Relaxed structures: Ba2InBi5

A uniaxial stress strained Ba2InBi5 along [110]. Positive strain is tensile. Indices refer to the conventional cell of the ordered crystal (I4mm). The atoms and the rest of the lattice relaxed, so that the only stress is the imposed one.

Ba2InBi5 (I4mm), -1.2% uniaxial strain along [110], relaxed in PBEsol:
{"group": "Fmm2", "cell": {"a": 9.892, "b": 10.063, "c": 10.361}, "sites": [["Ba", "8b", 0.25, 0.25, 0.489], ["Bi", "4a", 0, 0, 0.4958], ["Bi", "8c", 0, 0.2449, 0.238], ["Bi", "8d", 0.2425, 0, 0.2377], ["In", "4a", 0, 0, 0.9402]]}

Ba2InBi5 (I4mm), -1.2% uniaxial strain along [110], relaxed in HSE06:
{"group": "Fmm2", "cell": {"a": 10.131, "b": 10.315, "c": 10.413}, "sites": [["Ba", "8b", 0.25, 0.25, 0.4893], ["Bi", "4a", 0, 0, 0.5278], ["Bi", "8c", 0, 0.2316, 0.2372], ["Bi", "8d", 0.2288, 0, 0.2374], ["In", "4a", 0, 0, 0.9096]]}

Ba2InBi5 (I4mm), -2.4% uniaxial strain along [110], relaxed in PBEsol:
{"group": "Fmm2", "cell": {"a": 9.772, "b": 10.118, "c": 10.414}, "sites": [["Ba", "8b", 0.25, 0.25, 0.4893], ["Bi", "4a", 0, 0, 0.4955], ["Bi", "8c", 0, 0.2463, 0.2383], ["Bi", "8d", 0.2415, 0, 0.2377], ["In", "4a", 0, 0, 0.9391]]}

Ba2InBi5 (I4mm), -2.4% uniaxial strain along [110], relaxed in HSE06:
{"group": "Fmm2", "cell": {"a": 10.008, "b": 10.378, "c": 10.455}, "sites": [["Ba", "8b", 0.25, 0.25, 0.4895], ["Bi", "4a", 0, 0, 0.5258], ["Bi", "8c", 0, 0.2335, 0.2374], ["Bi", "8d", 0.2281, 0, 0.2375], ["In", "4a", 0, 0, 0.9109]]}

Ba2InBi5 (I4mm), -3.6% uniaxial strain along [110], relaxed in PBEsol:
{"group": "Fmm2", "cell": {"a": 9.652, "b": 10.178, "c": 10.472}, "sites": [["Ba", "8b", 0.25, 0.25, 0.4897], ["Bi", "4a", 0, 0, 0.4953], ["Bi", "8c", 0, 0.2478, 0.2388], ["Bi", "8d", 0.2404, 0, 0.2377], ["In", "4a", 0, 0, 0.9377]]}

Ba2InBi5 (I4mm), -3.6% uniaxial strain along [110], relaxed in HSE06:
{"group": "Fmm2", "cell": {"a": 9.885, "b": 10.434, "c": 10.518}, "sites": [["Ba", "8b", 0.25, 0.25, 0.4895], ["Bi", "4a", 0, 0, 0.5252], ["Bi", "8c", 0, 0.235, 0.2376], ["Bi", "8d", 0.227, 0, 0.2376], ["In", "4a", 0, 0, 0.9108]]}

Ba2InBi5 (I4mm), -3.6% uniaxial strain along [110], other dimensions held, relaxed in PBEsol:
{"group": "Fmm2", "cell": {"a": 9.652, "b": 10.013, "c": 10.309}, "sites": [["Ba", "8b", 0.25, 0.25, 0.4885], ["Bi", "4a", 0, 0, 0.4923], ["Bi", "8c", 0, 0.2482, 0.2376], ["Bi", "8d", 0.2434, 0, 0.2369], ["In", "4a", 0, 0, 0.9471]]}

Ba2InBi5 (I4mm), -3.6% uniaxial strain along [110], other dimensions held, relaxed in HSE06:
{"group": "Fmm2", "cell": {"a": 9.885, "b": 10.254, "c": 10.382}, "sites": [["Ba", "8b", 0.25, 0.25, 0.4895], ["Bi", "4a", 0, 0, 0.5139], ["Bi", "8c", 0, 0.2376, 0.2377], ["Bi", "8d", 0.2323, 0, 0.2375], ["In", "4a", 0, 0, 0.9219]]}
